Relaxed structures: GaAl5As6

The amount of Se in GaAl5As6 was varied, by putting it in place of one As atom (site 3 of 4) in cells of 48, 24 and 12 atoms. In each cell the atoms and the lattice relaxed.

GaAl5As6 (Pmm2), relaxed in PBE (VASP):
{"group": "Pmm2", "cell": {"a": 4.059, "b": 12.176, "c": 5.726}, "sites": [["Al", "1a", 0, 0, 0], ["Al", "2g", 0, 0.3331, 0], ["Al", "2h", 0.5, 0.1665, 0.4999], ["As", "1b", 0, 0.5, 0.2481], ["As", "1c", 0.5, 0, 0.7503], ["As", "2g", 0, 0.1665, 0.2501], ["As", "2h", 0.5, 0.3328, 0.7508], ["Ga", "1d", 0.5, 0.5, 0.5]]}

GaAl5As6 (Pmm2), relaxed in PW91 (GPAW):
{"group": "Pmm2", "cell": {"a": 4.058, "b": 12.172, "c": 5.724}, "sites": [["Al", "1a", 0, 0, 0], ["Al", "2g", 0, 0.3329, 0], ["Al", "2h", 0.5, 0.1664, 0.4998], ["As", "1b", 0, 0.5, 0.247], ["As", "1c", 0.5, 0, 0.7504], ["As", "2g", 0, 0.1664, 0.2503], ["As", "2h", 0.5, 0.3323, 0.7512], ["Ga", "1d", 0.5, 0.5, 0.5001]]}

Se substituting for As (site 3 of 4) in GaAl5As6 (Pmm2), 4.17% Se, relaxed in PBE (VASP):
48
Lattice="-8.1144 -0.0037 -5.7319 8.1144 -0.0037 -5.7319 0 -12.2255 -0.0079" pbc="T T T"
Al 0.009 -12.229 -11.459
As -0.026 -6.116 -10.064
As -0.001 -10.198 -10.033
As -0.006 -2.049 -10.026
Ga 2.029 -6.258 -8.697
Al -2.031 -10.199 -8.606
Al 2.029 -10.206 -8.614
Ga -2.04 -6.124 -8.602
Al -2.033 -2.029 -8.597
Al 2.029 -1.97 -8.629
As -6.086 -12.226 -7.17
As -2.039 -12.229 -7.167
As 2.029 -12.225 -7.153
As -6.086 -8.165 -7.168
As -2.037 -8.167 -7.172
As -2.026 -4.068 -7.178
Se 2.029 -4.065 -7.16
As 2.029 -8.188 -7.148
Al -4.066 -12.225 -5.728
Al -0.012 -12.216 -5.735
Al 4.069 -12.216 -5.735
Al -8.11 -8.169 -5.735
Al -4.062 -8.169 -5.735
Al -0.016 -8.163 -5.736
Al 4.073 -8.163 -5.736
Al -4.056 -4.067 -5.735
Al -0.061 -4.06 -5.681
Al 4.118 -4.06 -5.681
As -4.056 -10.195 -4.301
As 0 -10.189 -4.305
As 4.057 -10.189 -4.305
As -4.031 -6.112 -4.332
As 0.012 -6.118 -4.324
As 4.045 -6.118 -4.324
As -4.052 -2.045 -4.294
As 0.007 -2.022 -4.297
As 4.05 -2.022 -4.297
Al -2.026 -10.195 -2.874
Al 2.029 -10.19 -2.877
Ga -2.017 -6.12 -2.87
Ga 2.029 -6.116 -2.863
Al -2.024 -2.025 -2.865
Al 2.029 -2.029 -2.856
As -2.019 -12.225 -1.435
As -2.02 -8.163 -1.44
As -2.031 -4.065 -1.446
As 2.029 -4.067 -1.435
Al -0.001 -4.064 -0.003

Se substituting for As (site 3 of 4) in GaAl5As6 (Pmm2), 8.33% Se, relaxed in PBE (VASP):
24
Lattice="-4.0619 -0.0088 -5.7283 4.0619 -0.0088 -5.7283 0 -12.3177 -0.0184" pbc="T T T"
As -0.022 -6.174 -10.089
As 0.006 -10.281 -10.035
As -0.001 -2.057 -10.016
Al 2.031 -10.307 -8.598
Al -2.031 -2.039 -8.578
As -2.031 -12.319 -7.178
As 2.031 -12.323 -7.151
As 2.031 -8.3 -7.157
As -2.031 -8.237 -7.182
As -2.031 -4.108 -7.195
Se 2.031 -4.058 -7.155
Al -4.052 -12.309 -5.734
Al -0.01 -12.309 -5.734
Al -0.005 -8.241 -5.749
Al -4.001 -4.09 -5.691
Al -0.06 -4.09 -5.691
As 0.022 -6.165 -4.36
As -0.006 -10.273 -4.307
As 0.001 -2.048 -4.288
Al 2.031 -10.27 -2.885
Ga -2.031 -6.283 -2.919
Ga 2.031 -6.181 -2.884
Al -2.031 -1.971 -2.867
Al 0.005 -8.232 -0.021

Se substituting for As (site 3 of 4) in GaAl5As6 (Pmm2), 16.7% Se, relaxed in PBE (VASP):
12
Lattice="-4.0827 0 0 0 -0.0374 -5.7223 0 -12.3643 -0.0789" pbc="T T T"
Al 0 -12.376 -5.772
Al 0 -4.091 -5.687
As 0 -6.21 -4.442
As 0 -10.337 -4.349
As 0 -2.073 -4.258
Ga -2.041 -6.337 -2.983
Al -2.041 -10.35 -2.933
Al -2.041 -1.975 -2.842
As -2.041 -12.361 -1.467
As -2.041 -8.344 -1.488
Se -2.041 -4.064 -1.441
Al 0 -8.275 -0.085

Se substituting for As (site 3 of 4) in GaAl5As6 (Pmm2), 16.7% Se, relaxed in PW91 (GPAW):
12
Lattice="-4.0812 0 0 0 -0.0269 -5.7214 0 -12.3534 -0.0561" pbc="T T T"
Al 0 -12.354 -5.752
Al 0 -4.083 -5.685
As 0 -6.191 -4.431
As 0 -10.32 -4.326
As 0 -2.063 -4.263
Ga -2.041 -6.32 -2.958
Al -2.041 -10.338 -2.91
Al -2.041 -1.968 -2.848
As -2.041 -8.339 -1.461
As -2.041 -12.347 -1.447
Se -2.041 -4.053 -1.439
Al 0 -8.271 -0.063
